Relaxed structures: In6GaP2As5

In In6GaP2As5, every P atom was replaced by N or Sb. Each began in the structure of In6GaP2As5, and the atoms and the lattice relaxed within its symmetry.

In6GaP2As5 (R3m), relaxed in r2SCAN:
{"group": "R3m", "cell": {"a": 4.234, "c": 72.803}, "sites": [["As", "3a", 0, 0, 0.0019], ["As", "3a", 0, 0, 0.2862], ["As", "3a", 0, 0, 0.4306], ["As", "3a", 0, 0, 0.5706], ["As", "3a", 0, 0, 0.8549], ["Ga", "3a", 0, 0, 0.4643], ["In", "3a", 0, 0, 0.0382], ["In", "3a", 0, 0, 0.1754], ["In", "3a", 0, 0, 0.3224], ["In", "3a", 0, 0, 0.6068], ["In", "3a", 0, 0, 0.7513], ["In", "3a", 0, 0, 0.8911], ["P", "3a", 0, 0, 0.1401], ["P", "3a", 0, 0, 0.7162]]}

In6GaP2As5 (R3m), relaxed in PBEsol:
{"group": "R3m", "cell": {"a": 4.218, "c": 72.539}, "sites": [["As", "3a", 0, 0, 0.002], ["As", "3a", 0, 0, 0.2863], ["As", "3a", 0, 0, 0.4307], ["As", "3a", 0, 0, 0.5705], ["As", "3a", 0, 0, 0.8548], ["Ga", "3a", 0, 0, 0.4645], ["In", "3a", 0, 0, 0.0383], ["In", "3a", 0, 0, 0.1753], ["In", "3a", 0, 0, 0.3225], ["In", "3a", 0, 0, 0.6067], ["In", "3a", 0, 0, 0.7513], ["In", "3a", 0, 0, 0.891], ["P", "3a", 0, 0, 0.1401], ["P", "3a", 0, 0, 0.7162]]}

In6GaN2As5 (R3m), unstable to distortion according to a learned potential, relaxed in r2SCAN:
{"group": "R3m", "cell": {"a": 4.065, "c": 70.475}, "sites": [["As", "3a", 0, 0, 0.1491], ["As", "3a", 0, 0, 0.4304], ["As", "3a", 0, 0, 0.5694], ["As", "3a", 0, 0, 0.7118], ["As", "3a", 0, 0, 0.9932], ["Ga", "3a", 0, 0, 0.535], ["In", "3a", 0, 0, 0.1122], ["In", "3a", 0, 0, 0.2509], ["In", "3a", 0, 0, 0.3933], ["In", "3a", 0, 0, 0.6745], ["In", "3a", 0, 0, 0.8313], ["In", "3a", 0, 0, 0.9556], ["N", "3a", 0, 0, 0.2816], ["N", "3a", 0, 0, 0.8617]]}

In6GaN2As5 (R3m), unstable to distortion according to a learned potential, relaxed in PBEsol:
{"group": "R3m", "cell": {"a": 4.044, "c": 70.411}, "sites": [["As", "3a", 0, 0, 0.007], ["As", "3a", 0, 0, 0.2883], ["As", "3a", 0, 0, 0.4306], ["As", "3a", 0, 0, 0.5696], ["As", "3a", 0, 0, 0.8509], ["Ga", "3a", 0, 0, 0.4652], ["In", "3a", 0, 0, 0.0445], ["In", "3a", 0, 0, 0.1686], ["In", "3a", 0, 0, 0.3254], ["In", "3a", 0, 0, 0.6066], ["In", "3a", 0, 0, 0.749], ["In", "3a", 0, 0, 0.8877], ["N", "3a", 0, 0, 0.1382], ["N", "3a", 0, 0, 0.7183]]}

In6GaSb2As5 (R3m), relaxed in r2SCAN:
{"group": "R3m", "cell": {"a": 4.368, "c": 74.965}, "sites": [["As", "3a", 0, 0, 0.0017], ["As", "3a", 0, 0, 0.142], ["As", "3a", 0, 0, 0.4286], ["As", "3a", 0, 0, 0.5692], ["As", "3a", 0, 0, 0.7151], ["Ga", "3a", 0, 0, 0.5364], ["In", "3a", 0, 0, 0.1067], ["In", "3a", 0, 0, 0.2473], ["In", "3a", 0, 0, 0.3933], ["In", "3a", 0, 0, 0.6798], ["In", "3a", 0, 0, 0.8202], ["In", "3a", 0, 0, 0.9666], ["Sb", "3a", 0, 0, 0.2851], ["Sb", "3a", 0, 0, 0.8581]]}

In6GaSb2As5 (R3m), relaxed in PBEsol:
{"group": "R3m", "cell": {"a": 4.35, "c": 74.662}, "sites": [["As", "3a", 0, 0, 0.0018], ["As", "3a", 0, 0, 0.142], ["As", "3a", 0, 0, 0.4286], ["As", "3a", 0, 0, 0.5692], ["As", "3a", 0, 0, 0.7152], ["Ga", "3a", 0, 0, 0.5363], ["In", "3a", 0, 0, 0.1067], ["In", "3a", 0, 0, 0.2473], ["In", "3a", 0, 0, 0.3933], ["In", "3a", 0, 0, 0.6799], ["In", "3a", 0, 0, 0.8202], ["In", "3a", 0, 0, 0.9666], ["Sb", "3a", 0, 0, 0.285], ["Sb", "3a", 0, 0, 0.858]]}
